Tetragonal PtNi2Pb from first principles

PtNi2Pb was derived from PtNi2Ga (I-4m2) by replacing Ga by Pb.

The geometry is from r2SCAN (our DFT code, 500 eV cutoff) under symmetry constraints. Values from the hybrid HSE06 (our DFT code), PBEsol (our DFT code) and the machine-learned potential MACE-MPA-0 follow a separate relaxation.

Computing times, on virtual CPUs of a shared AMD EPYC server
Method | k-points | One run
r2SCAN (our DFT code) | 13×13×13 | 73 s on 1 CPU
r2SCAN (VASP) | 13×13×13 | not given
PBEsol (our DFT code) | 13×13×13 | 49 s on 1 CPU
r2SCAN+rVV10 (VASP) | 13×13×13 | not given
rMS-RPBEl (VASP) | 13×13×13 | not given
HSE06 (our DFT code) | 11×11×11 | 50 s on 8 CPUs
MACE-MPA-0 | n/a | under 1 s on 1 CPU
PBEsol+DMFT (w2dynamics) | 16×16×16 | not given
One run is the wall time to compute the 4-atom cell from scratch, at fixed geometry with those k-points, plus any analysis of its bands, orbitals and charges, which differs between methods. DMFT's k-points and times are for primitive cells, which can have fewer atoms, and one run covers its bands and all the iterations of its loop.

The properties listed below are for a state with no moment on Ni. The Fermi velocity is from interpolated bands, which at times puts it 10 to 20% too low. HSE06 tends to make a metal's bands too wide and its moments too large, so a GGA is often nearer to measurement. The density of states is a broadened average over interpolated bands, and can be 20% or more from the value at the Fermi level itself.

Property | r2SCAN | HSE06 | PBEsol | MACE-MPA-0
Formation energy (eV/atom) | 0.094 | 0.008 | 0.073 | 0.080
Volume per atom (Å³) | 14.71 | 14.60 | 14.49 | 15.17
Bulk modulus (GPa) | n/a | n/a | 181 | 143
Density of states at E_F (states/eV per atom) | 0.77 | 0.43 | 0.79 | n/a
Shear modulus (GPa) | n/a | n/a | 40 | 28
Debye temperature from elasticity (K) | n/a | n/a | 226 | 192
Highest phonon at Γ (cm⁻¹) | 184 | 190 | 189 | 153
Mean Fermi velocity (10⁵ m/s) | 3.7 | 6.3 | 3.6 | n/a

It has no band gap in r2SCAN, and the states at the Fermi level are mainly Ni d. It has none in HSE06 either. Dynamical mean-field theory (PBEsol+DMFT in w2dynamics; U = 8.5 eV and J = 0.93 eV on Ni d) describes the paramagnet at 600 K. Such results depend on U and J. The paramagnet is a Fermi liquid. It has a mass enhancement of 1.8 and no large unscreened d moment.

At 0 K, r2SCAN finds no imaginary vibration at the zone centre. In r2SCAN it is unstable against its elements.

data_PtNi2Pb
_symmetry_space_group_name_H-M 'I-4m2'
_symmetry_Int_Tables_number 119
_cell_length_a 3.891
_cell_length_b 3.891
_cell_length_c 7.776
_cell_angle_alpha 90
_cell_angle_beta 90
_cell_angle_gamma 90
loop_
_atom_site_label
_atom_site_fract_x
_atom_site_fract_y
_atom_site_fract_z
Ni1 0 0 0
Ni2 0.5 0 0.25
Pb1 0 0.5 0.25
Pt1 0 0 0.5